Relaxed structures: MnCoPtAl

In MnCoPtAl, every Co atom was replaced by Fe, Ni, Rh or Ir. Each began in the structure of MnCoPtAl, and the atoms and the lattice relaxed within its symmetry.

MnCoPtAl (F-43m), spin-polarized, relaxed in WC (Quantum ESPRESSO):
{"group": "F-43m", "cell": {"a": 5.916}, "sites": [["Al", "4b", 0, 0, 0.5], ["Co", "4c", 0.25, 0.25, 0.25], ["Mn", "4a", 0, 0, 0], ["Pt", "4d", 0.25, 0.25, 0.75]]}

MnCoPtAl (F-43m), spin-polarized, relaxed in MS0 (VASP):
{"group": "F-43m", "cell": {"a": 5.935}, "sites": [["Al", "4b", 0, 0, 0.5], ["Co", "4c", 0.25, 0.25, 0.25], ["Mn", "4a", 0, 0, 0], ["Pt", "4d", 0.25, 0.25, 0.75]]}

MnFePtAl (F-43m), spin-polarized, relaxed in r2SCAN (our DFT code) (doubtful: the run may have ended in a false, metastable or unconverged electronic or spin state):
{"group": "F-43m", "cell": {"a": 6.001}, "sites": [["Al", "4b", 0, 0, 0.5], ["Fe", "4c", 0.25, 0.25, 0.25], ["Mn", "4a", 0, 0, 0], ["Pt", "4d", 0.25, 0.25, 0.75]]}

MnFePtAl (F-43m), spin-polarized, relaxed in WC (Quantum ESPRESSO):
{"group": "F-43m", "cell": {"a": 5.884}, "sites": [["Al", "4b", 0, 0, 0.5], ["Fe", "4c", 0.25, 0.25, 0.25], ["Mn", "4a", 0, 0, 0], ["Pt", "4d", 0.25, 0.25, 0.75]]}

MnFePtAl (F-43m), spin-polarized, relaxed in MS0 (VASP):
{"group": "F-43m", "cell": {"a": 5.914}, "sites": [["Al", "4b", 0, 0, 0.5], ["Fe", "4c", 0.25, 0.25, 0.25], ["Mn", "4a", 0, 0, 0], ["Pt", "4d", 0.25, 0.25, 0.75]]}

MnFePtAl (F-43m), spin-polarized, relaxed in r2SCAN+rVV10 (our DFT code) (doubtful: the run may have ended in a false, metastable or unconverged electronic or spin state):
{"group": "F-43m", "cell": {"a": 5.978}, "sites": [["Al", "4b", 0, 0, 0.5], ["Fe", "4c", 0.25, 0.25, 0.25], ["Mn", "4a", 0, 0, 0], ["Pt", "4d", 0.25, 0.25, 0.75]]}

MnFePtAl (F-43m), spin-polarized, relaxed in HSE06 (our DFT code) (doubtful: the run may have ended in a false, metastable or unconverged electronic or spin state):
{"group": "F-43m", "cell": {"a": 6.11}, "sites": [["Al", "4b", 0, 0, 0.5], ["Fe", "4c", 0.25, 0.25, 0.25], ["Mn", "4a", 0, 0, 0], ["Pt", "4d", 0.25, 0.25, 0.75]]}

MnFePtAl (F-43m), spin-polarized, relaxed in LDA (SIESTA):
{"group": "F-43m", "cell": {"a": 5.826}, "sites": [["Al", "4b", 0, 0, 0.5], ["Fe", "4c", 0.25, 0.25, 0.25], ["Mn", "4a", 0, 0, 0], ["Pt", "4d", 0.25, 0.25, 0.75]]}

MnNiPtAl (F-43m), spin-polarized, unstable to distortion according to a learned potential, relaxed in PBEsol (our DFT code):
{"group": "F-43m", "cell": {"a": 5.94}, "sites": [["Al", "4b", 0, 0, 0.5], ["Mn", "4a", 0, 0, 0], ["Ni", "4c", 0.25, 0.25, 0.25], ["Pt", "4d", 0.25, 0.25, 0.75]]}

MnNiPtAl (F-43m), spin-polarized, unstable to distortion according to a learned potential, relaxed in WC (Quantum ESPRESSO):
{"group": "F-43m", "cell": {"a": 5.949}, "sites": [["Al", "4b", 0, 0, 0.5], ["Mn", "4a", 0, 0, 0], ["Ni", "4c", 0.25, 0.25, 0.25], ["Pt", "4d", 0.25, 0.25, 0.75]]}

MnNiPtAl (F-43m), spin-polarized, unstable to distortion according to a learned potential, relaxed in MS0 (VASP):
{"group": "F-43m", "cell": {"a": 5.97}, "sites": [["Al", "4b", 0, 0, 0.5], ["Mn", "4a", 0, 0, 0], ["Ni", "4c", 0.25, 0.25, 0.25], ["Pt", "4d", 0.25, 0.25, 0.75]]}

MnNiPtAl (F-43m), spin-polarized, unstable to distortion according to a learned potential, relaxed in r2SCAN+rVV10 (our DFT code):
{"group": "F-43m", "cell": {"a": 5.974}, "sites": [["Al", "4b", 0, 0, 0.5], ["Mn", "4a", 0, 0, 0], ["Ni", "4c", 0.25, 0.25, 0.25], ["Pt", "4d", 0.25, 0.25, 0.75]]}

MnNiPtAl (F-43m), spin-polarized, unstable to distortion according to a learned potential, relaxed in HSE06 (our DFT code):
{"group": "F-43m", "cell": {"a": 6.048}, "sites": [["Al", "4b", 0, 0, 0.5], ["Mn", "4a", 0, 0, 0], ["Ni", "4c", 0.25, 0.25, 0.25], ["Pt", "4d", 0.25, 0.25, 0.75]]}

MnNiPtAl (F-43m), spin-polarized, unstable to distortion according to a learned potential, relaxed in LDA (SIESTA):
{"group": "F-43m", "cell": {"a": 5.877}, "sites": [["Al", "4b", 0, 0, 0.5], ["Mn", "4a", 0, 0, 0], ["Ni", "4c", 0.25, 0.25, 0.25], ["Pt", "4d", 0.25, 0.25, 0.75]]}

MnRhPtAl (F-43m), spin-polarized, relaxed in WC (Quantum ESPRESSO):
{"group": "F-43m", "cell": {"a": 6.052}, "sites": [["Al", "4b", 0, 0, 0.5], ["Mn", "4a", 0, 0, 0], ["Pt", "4d", 0.25, 0.25, 0.75], ["Rh", "4c", 0.25, 0.25, 0.25]]}

MnRhPtAl (F-43m), spin-polarized, relaxed in MS0 (VASP):
{"group": "F-43m", "cell": {"a": 6.052}, "sites": [["Al", "4b", 0, 0, 0.5], ["Mn", "4a", 0, 0, 0], ["Pt", "4d", 0.25, 0.25, 0.75], ["Rh", "4c", 0.25, 0.25, 0.25]]}

MnRhPtAl (F-43m), spin-polarized, relaxed in r2SCAN+rVV10 (our DFT code):
{"group": "F-43m", "cell": {"a": 6.065}, "sites": [["Al", "4b", 0, 0, 0.5], ["Mn", "4a", 0, 0, 0], ["Pt", "4d", 0.25, 0.25, 0.75], ["Rh", "4c", 0.25, 0.25, 0.25]]}

MnRhPtAl (F-43m), spin-polarized, relaxed in HSE06 (our DFT code):
{"group": "F-43m", "cell": {"a": 6.098}, "sites": [["Al", "4b", 0, 0, 0.5], ["Mn", "4a", 0, 0, 0], ["Pt", "4d", 0.25, 0.25, 0.75], ["Rh", "4c", 0.25, 0.25, 0.25]]}

MnRhPtAl (F-43m), spin-polarized, relaxed in LDA (SIESTA):
{"group": "F-43m", "cell": {"a": 5.989}, "sites": [["Al", "4b", 0, 0, 0.5], ["Mn", "4a", 0, 0, 0], ["Pt", "4d", 0.25, 0.25, 0.75], ["Rh", "4c", 0.25, 0.25, 0.25]]}

MnIrPtAl (F-43m), spin-polarized, unstable to distortion according to a learned potential, relaxed in PBEsol (our DFT code):
{"group": "F-43m", "cell": {"a": 6.058}, "sites": [["Al", "4b", 0, 0, 0.5], ["Ir", "4c", 0.25, 0.25, 0.25], ["Mn", "4a", 0, 0, 0], ["Pt", "4d", 0.25, 0.25, 0.75]]}

MnIrPtAl (F-43m), spin-polarized, unstable to distortion according to a learned potential, relaxed in WC (Quantum ESPRESSO):
{"group": "F-43m", "cell": {"a": 6.07}, "sites": [["Al", "4b", 0, 0, 0.5], ["Ir", "4c", 0.25, 0.25, 0.25], ["Mn", "4a", 0, 0, 0], ["Pt", "4d", 0.25, 0.25, 0.75]]}

MnIrPtAl (F-43m), spin-polarized, unstable to distortion according to a learned potential, relaxed in MS0 (VASP):
{"group": "F-43m", "cell": {"a": 6.052}, "sites": [["Al", "4b", 0, 0, 0.5], ["Ir", "4c", 0.25, 0.25, 0.25], ["Mn", "4a", 0, 0, 0], ["Pt", "4d", 0.25, 0.25, 0.75]]}

MnIrPtAl (F-43m), spin-polarized, unstable to distortion according to a learned potential, relaxed in r2SCAN+rVV10 (our DFT code):
{"group": "F-43m", "cell": {"a": 6.079}, "sites": [["Al", "4b", 0, 0, 0.5], ["Ir", "4c", 0.25, 0.25, 0.25], ["Mn", "4a", 0, 0, 0], ["Pt", "4d", 0.25, 0.25, 0.75]]}

MnIrPtAl (F-43m), spin-polarized, unstable to distortion according to a learned potential, relaxed in HSE06 (our DFT code):
{"group": "F-43m", "cell": {"a": 6.105}, "sites": [["Al", "4b", 0, 0, 0.5], ["Ir", "4c", 0.25, 0.25, 0.25], ["Mn", "4a", 0, 0, 0], ["Pt", "4d", 0.25, 0.25, 0.75]]}

MnIrPtAl (F-43m), spin-polarized, unstable to distortion according to a learned potential, relaxed in LDA (SIESTA):
{"group": "F-43m", "cell": {"a": 6.009}, "sites": [["Al", "4b", 0, 0, 0.5], ["Ir", "4c", 0.25, 0.25, 0.25], ["Mn", "4a", 0, 0, 0], ["Pt", "4d", 0.25, 0.25, 0.75]]}

MnRhPtAl (F-43m), held on the lattice of MnCoPtAl, spin-polarized, relaxed in r2SCAN (our DFT code):
{"group": "F-43m", "cell": {"a": 5.959}, "sites": [["Al", "4b", 0, 0, 0.5], ["Mn", "4a", 0, 0, 0], ["Pt", "4d", 0.25, 0.25, 0.75], ["Rh", "4c", 0.25, 0.25, 0.25]]}

MnRhPtAl (F-43m), held on the lattice of MnCoPtAl, spin-polarized, relaxed in PBEsol (our DFT code):
{"group": "F-43m", "cell": {"a": 5.911}, "sites": [["Al", "4b", 0, 0, 0.5], ["Mn", "4a", 0, 0, 0], ["Pt", "4d", 0.25, 0.25, 0.75], ["Rh", "4c", 0.25, 0.25, 0.25]]}

MnRhPtAl (F-43m), held on the lattice of MnCoPtAl, spin-polarized, relaxed in WC (Quantum ESPRESSO):
{"group": "F-43m", "cell": {"a": 5.916}, "sites": [["Al", "4b", 0, 0, 0.5], ["Mn", "4a", 0, 0, 0], ["Pt", "4d", 0.25, 0.25, 0.75], ["Rh", "4c", 0.25, 0.25, 0.25]]}

MnRhPtAl (F-43m), held on the lattice of MnCoPtAl, spin-polarized, relaxed in MS0 (VASP):
{"group": "F-43m", "cell": {"a": 5.935}, "sites": [["Al", "4b", 0, 0, 0.5], ["Mn", "4a", 0, 0, 0], ["Pt", "4d", 0.25, 0.25, 0.75], ["Rh", "4c", 0.25, 0.25, 0.25]]}

MnRhPtAl (F-43m), held on the lattice of MnCoPtAl, spin-polarized, relaxed in r2SCAN+rVV10 (our DFT code):
{"group": "F-43m", "cell": {"a": 5.941}, "sites": [["Al", "4b", 0, 0, 0.5], ["Mn", "4a", 0, 0, 0], ["Pt", "4d", 0.25, 0.25, 0.75], ["Rh", "4c", 0.25, 0.25, 0.25]]}

MnRhPtAl (F-43m), held on the lattice of MnCoPtAl, spin-polarized, relaxed in HSE06 (our DFT code):
{"group": "F-43m", "cell": {"a": 6.017}, "sites": [["Al", "4b", 0, 0, 0.5], ["Mn", "4a", 0, 0, 0], ["Pt", "4d", 0.25, 0.25, 0.75], ["Rh", "4c", 0.25, 0.25, 0.25]]}

MnRhPtAl (F-43m), held on the lattice of MnCoPtAl, spin-polarized, relaxed in LDA (SIESTA):
{"group": "F-43m", "cell": {"a": 5.854}, "sites": [["Al", "4b", 0, 0, 0.5], ["Mn", "4a", 0, 0, 0], ["Pt", "4d", 0.25, 0.25, 0.75], ["Rh", "4c", 0.25, 0.25, 0.25]]}
